Relaxed structures: Sc5Cu5O13

The amount of Y in Sc5Cu5O13 was varied, by putting it in place of one Sc atom (site 3 of 5) in cells of 46 and 23 atoms. In each cell the atoms and the lattice relaxed.

Y substituting for Sc (site 3 of 5) in Sc5Cu5O13 (P1), 10% Y, spin-polarized, relaxed in r2SCAN:
46
Lattice="4.8506 -5.92 0.0089 -2.8837 -2.3721 -7.9418 6.6988 5.8559 0.0119" pbc="T T T"
O 4.74 -1.993 -7.685
O -1.042 -1.997 -7.632
O 2.822 -4.158 -7.237
O 3.756 1.724 -7.243
Sc 0.899 -5.01 -6.974
Sc 1.818 0.884 -7.009
O 5.735 -0.053 -6.524
O -0.047 -0.035 -6.511
Cu -0.106 -1.8 -6.063
Cu 5.648 -1.82 -6.095
O 5.622 -3.617 -5.819
O -0.073 -3.585 -5.734
Sc 3.74 -4.526 -5.369
Sc 4.731 1.366 -5.377
O 1.863 -5.428 -5.052
O 2.86 0.404 -5.115
O 6.574 -1.618 -4.464
Cu 2.745 -1.332 -4.527
Cu 8.518 -1.324 -4.481
O 0.809 -1.619 -4.44
O 2.97 -3.09 -4.023
O 4 2.83 -4.036
Y 6.668 -3.867 -3.826
Sc 0.893 -3.812 -3.821
O 4.734 -5.09 -3.601
O 5.762 0.828 -3.597
Cu -0.167 -0.938 -3.002
Cu 5.633 -0.945 -2.994
O 5.548 -2.671 -2.268
O 6.538 3.176 -2.321
Sc 3.719 -3.866 -2.104
Sc 4.698 2.021 -2.116
O 8.419 1.301 -2.034
O 2.697 1.333 -1.936
O 10.456 -0.273 -1.576
O 4.696 -0.22 -1.61
Cu 2.85 -0.411 -1.17
Cu 8.586 -0.443 -1.236
O 8.495 -2.297 -0.855
O 2.724 -2.277 -0.85
Sc 6.638 -3.391 -0.454
Sc 7.569 2.501 -0.486
O 4.617 -4.1 -0.202
O 5.545 1.798 -0.219
Cu 5.798 -0.065 -0.037
Cu 0.015 -0.04 -0.035

Y substituting for Sc (site 3 of 5) in Sc5Cu5O13 (P1), 10% Y, spin-polarized, relaxed in PBEsol (doubtful):
46
Lattice="4.8416 -5.8821 0.0091 -2.881 -2.3588 -7.8927 6.6866 5.8186 0.0153" pbc="T T T"
O -1.064 -2.015 -7.579
O 4.715 -1.982 -7.643
O 2.805 -4.142 -7.196
O 3.753 1.727 -7.225
Sc 1.807 0.89 -6.97
Sc 0.894 -4.988 -6.907
O 5.714 -0.052 -6.49
O -0.052 -0.028 -6.489
Cu -0.12 -1.784 -6.007
Cu 5.607 -1.812 -6.039
O 5.597 -3.606 -5.772
O -0.068 -3.575 -5.693
Sc 3.722 -4.507 -5.323
Sc 4.719 1.359 -5.335
O 2.854 0.422 -5.111
O 1.857 -5.388 -5.018
Cu 2.792 -1.318 -4.529
O 0.817 -1.602 -4.392
O 6.577 -1.617 -4.445
Cu 8.558 -1.317 -4.434
O 2.968 -3.07 -3.992
O 3.994 2.795 -3.991
Sc 0.899 -3.774 -3.806
Y 6.659 -3.848 -3.804
O 4.715 -5.053 -3.552
O 5.754 0.827 -3.576
Cu -0.186 -0.936 -2.969
Cu 5.621 -0.946 -2.992
O 5.542 -2.662 -2.251
O 6.527 3.144 -2.296
Sc 3.712 -3.819 -2.104
Sc 4.697 2.005 -2.111
O 8.411 1.294 -2.021
O 2.697 1.314 -1.908
O 4.689 -0.215 -1.605
O 10.402 -0.292 -1.511
Cu 8.528 -0.445 -1.267
Cu 2.85 -0.409 -1.151
O 8.472 -2.279 -0.863
O 2.736 -2.267 -0.836
Sc 6.632 -3.349 -0.458
Sc 7.555 2.487 -0.484
O 4.63 -4.088 -0.218
O 5.536 1.792 -0.213
Cu 5.769 -0.062 -0.02
Cu 0.01 -0.023 -0.037

Y substituting for Sc (site 3 of 5) in Sc5Cu5O13 (P1), 20% Y, spin-polarized, relaxed in r2SCAN:
23
Lattice="-5.806 0.0395 -0.0151 0.9217 5.8968 0.0011 2.9034 -2.4103 -7.9943" pbc="T T T"
O -1.058 -1.968 -7.717
O -2.041 1.769 -7.311
Sc 1.828 0.878 -7.066
O -0.044 -0.026 -6.582
Cu -0.128 -1.791 -6.141
O 0.793 2.306 -5.874
Sc -1.088 1.394 -5.445
O -2.96 0.443 -5.188
Cu -3.055 -1.293 -4.593
O 1.71 4.31 -4.499
O -1.801 2.858 -4.085
Y 1.82 2.052 -3.863
O -0.126 0.831 -3.643
Cu 0.743 4.967 -3.02
O 0.717 3.245 -2.283
Sc -1.109 2.063 -2.123
O -3.097 1.377 -1.969
O -1.083 -0.197 -1.607
Cu -2.014 5.533 -1.181
O -2.139 3.663 -0.866
Sc -4.007 2.581 -0.486
O -0.231 1.827 -0.228
Cu -4.861 5.9 -0.056

Y substituting for Sc (site 3 of 5) in Sc5Cu5O13 (P1), 20% Y, spin-polarized, relaxed in PBEsol (doubtful):
23
Lattice="-5.8055 0.0402 -0.0171 0.9205 5.8522 0.0026 2.9007 -2.3943 -7.9352" pbc="T T T"
O -1.092 -1.98 -7.663
O -2.048 1.76 -7.276
Sc 1.82 0.87 -7.002
O -0.055 -0.022 -6.554
Cu -0.152 -1.779 -6.082
O 0.791 2.269 -5.823
Sc -1.091 1.378 -5.395
O -2.956 0.455 -5.166
Cu -2.99 -1.281 -4.568
O 1.719 4.28 -4.462
O -1.794 2.826 -4.037
Y 1.829 2.045 -3.841
O -0.123 0.835 -3.601
Cu 0.735 4.925 -2.998
O 0.726 3.21 -2.257
Sc -1.101 2.063 -2.127
O -3.087 1.364 -1.943
O -1.114 -0.218 -1.573
Cu -2.041 5.497 -1.185
O -2.133 3.642 -0.862
Sc -4.005 2.575 -0.488
O -0.222 1.805 -0.24
Cu 0.922 5.829 -0.037
